Relaxed structures: Zr2Ti3V3N4

In Zr2Ti3V3N4, one N atom in 8 (next to 2 Ti and 4 V) was replaced by B, C or S. All runs used one cell of 24 atoms, in which the atoms and the lattice relaxed.

Zr2Ti3V3N4 (Pm), relaxed in r2SCAN:
{"group": "Pm", "cell": {"a": 5.119, "b": 3.003, "c": 9.726, "beta": 92.41}, "sites": [["N", "1a", 0.0049, 0, 0.5073], ["N", "1a", 0.9886, 0, 0.9743], ["N", "1b", 0.5017, 0.5, 0.743], ["N", "1b", 0.5084, 0.5, 0.2773], ["Ti", "1b", 0.1677, 0.5, 0.8678], ["Ti", "1b", 0.1838, 0.5, 0.3988], ["Ti", "1b", 0.8345, 0.5, 0.6198], ["V", "1a", 0.3393, 0, 0.6317], ["V", "1a", 0.6653, 0, 0.851], ["V", "1a", 0.676, 0, 0.3796], ["Zr", "1a", 0.3174, 0, 0.1346], ["Zr", "1b", 0.8124, 0.5, 0.1148]]}

Zr2Ti3V3N4 (Pm), relaxed in PBEsol:
{"group": "Pm", "cell": {"a": 5.055, "b": 2.993, "c": 9.688, "beta": 92.55}, "sites": [["N", "1a", 0.0059, 0, 0.5073], ["N", "1a", 0.9887, 0, 0.9748], ["N", "1b", 0.5002, 0.5, 0.7431], ["N", "1b", 0.5104, 0.5, 0.2764], ["Ti", "1b", 0.1697, 0.5, 0.8693], ["Ti", "1b", 0.1893, 0.5, 0.4005], ["Ti", "1b", 0.8295, 0.5, 0.6178], ["V", "1a", 0.3353, 0, 0.6334], ["V", "1a", 0.6665, 0, 0.8503], ["V", "1a", 0.6819, 0, 0.3778], ["Zr", "1a", 0.3139, 0, 0.1367], ["Zr", "1b", 0.8087, 0.5, 0.1126]]}

Zr2Ti3V3N4 (Pm), relaxed in HSE06:
{"group": "Pm", "cell": {"a": 5.164, "b": 2.956, "c": 9.594, "beta": 91.86}, "sites": [["N", "1a", 0.003, 0, 0.5069], ["N", "1a", 0.99, 0, 0.9743], ["N", "1b", 0.5051, 0.5, 0.2787], ["N", "1b", 0.5054, 0.5, 0.7425], ["Ti", "1b", 0.1634, 0.5, 0.865], ["Ti", "1b", 0.1685, 0.5, 0.3945], ["Ti", "1b", 0.8451, 0.5, 0.6232], ["V", "1a", 0.35, 0, 0.6273], ["V", "1a", 0.6595, 0, 0.3849], ["V", "1a", 0.6623, 0, 0.8529], ["Zr", "1a", 0.3262, 0, 0.1306], ["Zr", "1b", 0.8216, 0.5, 0.1191]]}

Zr2Ti3V3N4 (Pm), relaxed in HSE12:
{"group": "Pm", "cell": {"a": 5.189, "b": 2.942, "c": 9.544, "beta": 91.58}, "sites": [["N", "1a", 0.5045, 0, 0.2789], ["N", "1a", 0.5062, 0, 0.7426], ["N", "1b", 0.0024, 0.5, 0.5068], ["N", "1b", 0.9914, 0.5, 0.9742], ["Ti", "1a", 0.1613, 0, 0.8639], ["Ti", "1a", 0.1636, 0, 0.3928], ["Ti", "1a", 0.8461, 0, 0.6238], ["V", "1b", 0.3528, 0.5, 0.6259], ["V", "1b", 0.6537, 0.5, 0.3867], ["V", "1b", 0.6608, 0.5, 0.8542], ["Zr", "1a", 0.8264, 0, 0.1214], ["Zr", "1b", 0.331, 0.5, 0.1287]]}

B substituting for N (next to 2 Ti and 4 V) in Zr2Ti3V3N4 (Pm), 1 in 8, relaxed in r2SCAN:
24
Lattice="-5.0314 3.0713 0.1234 5.0314 3.0713 -0.1234 0.2447 3.0713 -9.8789" pbc="T T T"
Zr -0.855 4.607 -8.82
Zr -0.84 7.678 -8.803
Zr 1.691 6.14 -8.468
Zr -3.34 6.145 -8.345
N 2.756 4.607 -7.223
N -2.279 4.607 -7.097
V -1.347 3.072 -6.201
V -1.347 6.142 -6.201
Ti 1.216 4.607 -5.871
Ti -3.845 4.607 -5.776
N 0.161 3.098 -4.883
N 0.161 6.115 -4.883
Ti 4.242 4.607 -3.993
Ti -0.781 4.607 -3.792
V 1.731 2.975 -3.649
V 1.731 6.239 -3.649
B 2.561 4.607 -2.597
N -2.457 4.607 -2.478
V 3.437 2.986 -1.593
V -1.594 3.156 -1.469
Ti 0.906 1.536 -1.248
Ti 0.894 4.607 -1.175
N -0.056 3.049 -0.226
N -0.056 6.165 -0.226

B substituting for N (next to 2 Ti and 4 V) in Zr2Ti3V3N4 (Pm), 1 in 8, relaxed in PBEsol:
24
Lattice="-4.994 3.0498 0.1175 4.994 3.0498 -0.1175 0.2327 3.0498 -9.8205" pbc="T T T"
Zr -0.859 4.575 -8.781
Zr -0.843 7.624 -8.761
Zr 1.669 6.096 -8.408
Zr -3.325 6.103 -8.291
N 2.732 4.575 -7.181
N -2.266 4.575 -7.064
V -1.344 3.053 -6.168
V -1.344 6.096 -6.168
Ti 1.199 4.575 -5.832
Ti -3.826 4.575 -5.745
N 0.152 3.073 -4.858
N 0.152 6.076 -4.858
Ti 4.202 4.575 -3.97
Ti -0.79 4.575 -3.778
V 1.702 2.959 -3.62
V 1.702 6.19 -3.62
B 2.542 4.575 -2.58
N -2.442 4.575 -2.465
V 3.421 2.967 -1.579
V -1.573 3.133 -1.461
Ti 0.906 1.525 -1.239
Ti 0.892 4.575 -1.166
N -0.049 3.03 -0.215
N -0.049 6.12 -0.215

B substituting for N (next to 2 Ti and 4 V) in Zr2Ti3V3N4 (Pm), 1 in 8, relaxed in HSE06:
24
Lattice="-5.1034 3.0095 0.1249 5.1034 3.0095 -0.1249 0.2547 3.0095 -9.7344" pbc="T T T"
Zr -0.766 4.514 -8.598
Zr -0.747 7.524 -8.586
Zr 1.821 6.014 -8.433
Zr -3.283 6.024 -8.308
N 2.79 4.514 -7.092
N -2.324 4.514 -6.968
V -1.48 3.014 -6.021
V -1.48 6.014 -6.021
Ti 1.115 4.514 -5.877
Ti -4.001 4.514 -5.761
N 0.163 3.036 -4.813
N 0.163 5.993 -4.813
Ti 4.401 4.514 -3.88
V 1.861 2.897 -3.677
Ti -0.676 4.514 -3.664
V -3.243 3.122 -3.552
B 2.617 4.514 -2.566
N -2.483 4.514 -2.453
V 3.406 2.909 -1.51
V -1.697 3.11 -1.385
Ti 0.826 1.505 -1.305
Ti 0.845 4.514 -1.219
N -0.065 2.988 -0.225
N -0.065 6.041 -0.225

B substituting for N (next to 2 Ti and 4 V) in Zr2Ti3V3N4 (Pm), 1 in 8, relaxed in HSE12:
24
Lattice="-5.1301 2.9945 0.1132 5.1301 2.9945 -0.1132 0.2344 2.9945 -9.676" pbc="T T T"
Zr -0.754 4.492 -8.518
Zr -0.734 7.486 -8.507
Zr 1.844 5.985 -8.407
Zr -3.286 5.993 -8.294
N 2.785 4.492 -7.038
N -2.353 4.492 -6.923
V -1.541 2.996 -5.963
V -1.541 5.987 -5.963
Ti 1.071 4.492 -5.867
Ti -4.063 4.492 -5.755
N 0.146 3.022 -4.789
N 0.146 5.961 -4.789
Ti 4.438 4.492 -3.843
V 1.879 2.893 -3.666
V -3.251 3.096 -3.553
Ti -0.679 4.492 -3.632
B 2.654 4.492 -2.533
N -2.512 4.492 -2.449
V 3.408 2.878 -1.476
V -1.722 3.111 -1.363
Ti 0.807 1.497 -1.313
Ti 0.831 4.492 -1.229
N -0.062 2.972 -0.227
N -0.062 6.011 -0.227

C substituting for N (next to 2 Ti and 4 V) in Zr2Ti3V3N4 (Pm), 1 in 8, relaxed in r2SCAN:
24
Lattice="-5.0393 3.0381 0.1151 5.0393 3.0381 -0.1151 0.2296 3.0381 -9.8553" pbc="T T T"
Zr -0.841 4.557 -8.784
Zr -0.835 7.595 -8.78
Zr 1.703 6.075 -8.474
Zr -3.336 6.077 -8.359
N 2.745 4.557 -7.196
N -2.297 4.557 -7.08
V -1.391 3.039 -6.161
V -1.391 6.076 -6.161
Ti 1.169 4.557 -5.873
Ti -3.878 4.557 -5.764
N 0.151 3.049 -4.861
N 0.151 6.065 -4.861
Ti 4.243 4.557 -3.925
Ti -0.809 4.557 -3.786
V 1.743 3.015 -3.621
V 1.743 6.099 -3.621
C 2.577 4.557 -2.587
N -2.46 4.557 -2.473
V 3.427 3.018 -1.592
V -1.613 3.058 -1.477
Ti 0.922 1.519 -1.256
Ti 0.908 4.557 -1.231
N -0.052 3.029 -0.243
N -0.052 6.086 -0.243

C substituting for N (next to 2 Ti and 4 V) in Zr2Ti3V3N4 (Pm), 1 in 8, relaxed in PBEsol:
24
Lattice="-4.9894 3.0245 0.1082 4.9894 3.0245 -0.1082 0.215 3.0245 -9.8042" pbc="T T T"
Zr -0.856 4.537 -8.76
Zr -0.85 7.561 -8.756
Zr 1.662 6.048 -8.407
Zr -3.328 6.05 -8.299
N 2.714 4.537 -7.163
N -2.278 4.537 -7.054
V -1.368 3.026 -6.144
V -1.368 6.048 -6.144
Ti 1.16 4.537 -5.832
Ti -3.838 4.537 -5.731
N 0.141 3.034 -4.838
N 0.141 6.039 -4.838
Ti 4.176 4.537 -3.913
Ti -0.825 4.537 -3.783
V 1.696 3.003 -3.585
V 1.696 6.071 -3.585
C 2.545 4.537 -2.571
N -2.442 4.537 -2.463
V 3.413 3.004 -1.59
V -1.577 3.045 -1.482
Ti 0.927 1.512 -1.234
Ti 0.914 4.537 -1.21
N -0.045 3.015 -0.232
N -0.045 6.058 -0.232

C substituting for N (next to 2 Ti and 4 V) in Zr2Ti3V3N4 (Pm), 1 in 8, relaxed in HSE06:
24
Lattice="-5.1383 2.9752 0.0995 5.1383 2.9752 -0.0995 0.2081 2.9752 -9.6572" pbc="T T T"
Zr -0.767 4.463 -8.515
Zr -0.761 7.438 -8.512
Zr 1.83 5.949 -8.394
Zr -3.308 5.952 -8.294
N 2.762 4.463 -7.02
N -2.379 4.463 -6.92
V -1.58 2.977 -5.945
V -1.58 5.949 -5.945
Ti 1.035 4.463 -5.845
Ti -4.103 4.463 -5.742
N 0.122 2.984 -4.767
N 0.122 5.942 -4.767
Ti 4.42 4.463 -3.761
V 1.865 2.957 -3.623
Ti -0.73 4.463 -3.643
V 1.865 5.969 -3.623
C 2.639 4.463 -2.536
N -2.501 4.463 -2.438
V 3.428 2.955 -1.493
V -1.71 2.996 -1.394
Ti 0.865 1.488 -1.298
Ti 0.851 4.463 -1.279
N -0.048 2.967 -0.238
N -0.048 5.958 -0.238

C substituting for N (next to 2 Ti and 4 V) in Zr2Ti3V3N4 (Pm), 1 in 8, relaxed in HSE12:
24
Lattice="-5.1592 2.9633 0.0849 5.1592 2.9633 -0.0849 0.1817 2.9633 -9.6032" pbc="T T T"
Zr -0.775 4.445 -8.454
Zr -0.77 7.408 -8.451
Zr 1.83 5.925 -8.355
Zr -3.329 5.928 -8.27
N 2.749 4.445 -6.969
N -2.411 4.445 -6.883
V -1.634 2.963 -5.894
V -1.634 5.927 -5.894
Ti 0.996 4.445 -5.827
Ti -4.163 4.445 -5.737
N 0.104 2.972 -4.743
N 0.104 5.918 -4.743
Ti 4.444 4.445 -3.718
V 1.877 2.947 -3.614
Ti -0.73 4.445 -3.616
V 1.877 5.943 -3.614
C 2.651 4.445 -2.515
N -2.511 4.445 -2.433
V 3.434 2.942 -1.469
V -1.725 2.984 -1.384
Ti 0.857 1.482 -1.297
Ti 0.844 4.445 -1.279
N -0.043 2.955 -0.237
N -0.043 5.935 -0.237

S substituting for N (next to 2 Ti and 4 V) in Zr2Ti3V3N4 (Pm), 1 in 8, relaxed in r2SCAN:
24
Lattice="-5.27 3.0332 0.0694 5.27 3.0332 -0.0694 0.1571 3.0332 -9.6787" pbc="T T T"
Zr -0.777 4.55 -8.48
Zr -3.38 6.073 -8.379
Zr 1.89 6.06 -8.449
Zr -0.744 7.583 -8.445
N -2.478 4.55 -6.976
N 2.798 4.55 -7.047
V -1.682 3.037 -5.939
Ti 1.003 4.55 -5.923
V -1.682 6.063 -5.939
Ti -4.247 4.55 -5.84
N 0.088 3.071 -4.822
N 0.088 6.028 -4.822
Ti 4.564 4.55 -3.828
V 1.863 2.878 -3.745
V -3.407 3.188 -3.676
Ti -0.747 4.55 -3.631
N -2.61 4.55 -2.469
S 2.699 4.55 -2.489
Ti 0.797 1.517 -1.338
V 3.504 2.836 -1.316
V -1.766 3.23 -1.246
Ti 0.759 4.55 -1.228
N -0.039 3.005 -0.185
N -0.039 6.094 -0.185

S substituting for N (next to 2 Ti and 4 V) in Zr2Ti3V3N4 (Pm), 1 in 8, relaxed in PBEsol:
24
Lattice="-5.1988 3.0221 0.0875 5.1988 3.0221 -0.0875 0.1887 3.0221 -9.6431" pbc="T T T"
Zr -0.754 4.533 -8.461
Zr 1.881 6.036 -8.404
Zr -0.721 7.555 -8.426
Zr -3.318 6.052 -8.317
N 2.793 4.533 -7.028
N -2.418 4.533 -6.944
V -1.611 3.029 -5.93
Ti 1.032 4.533 -5.888
V -1.611 6.037 -5.93
Ti -4.161 4.533 -5.798
N 0.106 3.057 -4.807
N 0.106 6.01 -4.807
Ti 4.5 4.533 -3.837
V 1.831 2.864 -3.721
V -3.368 3.18 -3.633
Ti -0.732 4.533 -3.622
S 2.655 4.533 -2.496
N -2.566 4.533 -2.447
Ti 0.797 1.511 -1.328
V 3.474 2.838 -1.342
V -1.725 3.206 -1.254
Ti 0.763 4.533 -1.212
N -0.038 2.997 -0.176
N -0.038 6.07 -0.176

S substituting for N (next to 2 Ti and 4 V) in Zr2Ti3V3N4 (Pm), 1 in 8, relaxed in HSE06:
24
Lattice="-5.3047 2.9913 0.032 5.3047 2.9913 -0.032 0.0909 2.9913 -9.5599" pbc="T T T"
Zr -0.804 4.487 -8.36
Zr 1.877 5.978 -8.373
Zr -3.428 5.987 -8.341
Zr -0.775 7.478 -8.328
N -2.547 4.487 -6.907
N 2.757 4.487 -6.943
Ti 0.931 4.487 -5.86
V -1.802 2.993 -5.835
Ti -4.356 4.487 -5.815
V -1.802 5.981 -5.835
N 0.054 3.026 -4.76
N 0.054 5.948 -4.76
V 1.891 2.847 -3.716
V -3.414 3.136 -3.684
Ti 4.58 4.487 -3.734
Ti -0.774 4.487 -3.582
N -2.638 4.487 -2.448
S 2.701 4.487 -2.437
Ti 0.795 1.496 -1.33
V 3.509 2.805 -1.253
V -1.796 3.178 -1.221
Ti 0.739 4.487 -1.235
N -0.028 2.966 -0.186
N -0.028 6.008 -0.186

S substituting for N (next to 2 Ti and 4 V) in Zr2Ti3V3N4 (Pm), 1 in 8, relaxed in HSE12:
24
Lattice="-5.3173 2.98 0.0199 5.3173 2.98 -0.0199 0.0697 2.98 -9.5233" pbc="T T T"
Zr -0.82 4.47 -8.327
Zr -3.45 5.965 -8.326
Zr 1.868 5.955 -8.346
Zr -0.792 7.45 -8.298
N -2.572 4.47 -6.885
N 2.745 4.47 -6.908
V -1.838 2.981 -5.805
Ti -4.386 4.47 -5.802
Ti 0.911 4.47 -5.838
V -1.838 5.959 -5.805
N 0.044 3.014 -4.738
N 0.044 5.925 -4.738
V 1.9 2.837 -3.705
V -3.418 3.123 -3.685
Ti 4.585 4.47 -3.705
Ti -0.783 4.47 -3.569
N -2.644 4.47 -2.44
S 2.696 4.47 -2.424
Ti 0.799 1.49 -1.326
V 3.513 2.803 -1.237
V -1.804 3.156 -1.217
Ti 0.735 4.47 -1.233
N -0.022 2.954 -0.189
N -0.022 5.986 -0.189
